MnPtAs (P42/mmc)

This crystal was derived from MnPtSb (F-43m) by rearranging the Mn and Sb atoms into a pattern of space group P42/mmc, then replacing Sb by As.

r2SCAN: meta-GGA DFT (VASP), gave the structure
PBEsol: plane-wave DFT (Quantum ESPRESSO), relaxed for itself
MACE-MPA-0: machine-learned potential, relaxed for itself
rev-vdW-DF2: plane-wave DFT (VASP), relaxed for itself

Computing times, on virtual CPUs of a shared Intel Xeon server
Method | k-points | One run
r2SCAN (VASP) | 9×9×6 | not given
r2SCAN (GPAW) | 9×9×6 | 2.3 min on 8 CPUs
PBEsol (Quantum ESPRESSO) | 9×9×6 | not given
rev-vdW-DF2 (VASP) | 9×9×6 | not given
revTPSS (VASP) | 9×9×6 | not given
MACE-MPA-0 | n/a | under 1 s on 1 CPU
One run is the wall time to compute the 6-atom cell from scratch, at fixed geometry with those k-points, plus any analysis of its bands, orbitals and charges, which differs between methods.

The formation energy's elemental references include antiferromagnetic fcc Mn. The density of states is a broadened average over interpolated bands, and can be 20% or more from the value at the Fermi level itself. The spins were started parallel, and another order may lie lower.

The crystal is tetragonal (P42/mmc). Its primitive cell in extended XYZ format, in Å:
6
Lattice="0 -2.9042 -2.9042 0 -2.9042 2.9042 -6.4878 0 0" pbc="T T T"
Mn -3.244 0 0
Mn 0 0 0
As 0 -2.904 0
As -3.244 -2.904 0
Pt -4.866 -1.452 -1.452
Pt -1.622 -1.452 1.452

At 0 K, MACE-MPA-0 finds no imaginary vibration in a supercell of 48 atoms.

Property | r2SCAN | PBEsol | MACE-MPA-0 | rev-vdW-DF2
Formation energy (eV/atom) | −0.411 | −0.097 | −0.216 | −0.054
Spin moment per atom (μB) | 1.55 | 1.46 | n/a | 1.45
Volume per atom (Å³) | 18.24 | 17.66 | 18.38 | 18.12
Bulk modulus (GPa) | n/a | n/a | 122 | n/a
Density of states at E_F (states/eV per atom) | 0.35 | 0.43 | n/a | 0.46

It has no band gap in r2SCAN. In GPAW, r2SCAN gives a formation energy of −0.370 eV/atom.